Relaxed structures: PtSi5C5Sn

In PtSi5C5Sn, every Pt atom was replaced by Zr, Hf, Ta or Pb. Each began in the structure of PtSi5C5Sn, and the atoms and the lattice relaxed within its symmetry.

HfSi5C5Sn (P3m1), unstable to distortion according to a learned potential, relaxed in PBEsol (GPAW):
{"group": "P3m1", "cell": {"a": 3.156, "c": 18.008}, "sites": [["C", "1a", 0, 0, 0.3921], ["C", "1b", "1/3", "2/3", 0.0806], ["C", "1b", "1/3", "2/3", 0.6685], ["C", "1c", "2/3", "1/3", 0.2188], ["C", "1c", "2/3", "1/3", 0.5294], ["Hf", "1a", 0, 0, 0.8868], ["Si", "1a", 0, 0, 0.0445], ["Si", "1a", 0, 0, 0.4945], ["Si", "1b", "1/3", "2/3", 0.185], ["Si", "1b", "1/3", "2/3", 0.7727], ["Si", "1c", "2/3", "1/3", 0.6339], ["Sn", "1c", "2/3", "1/3", 0.3395]]}
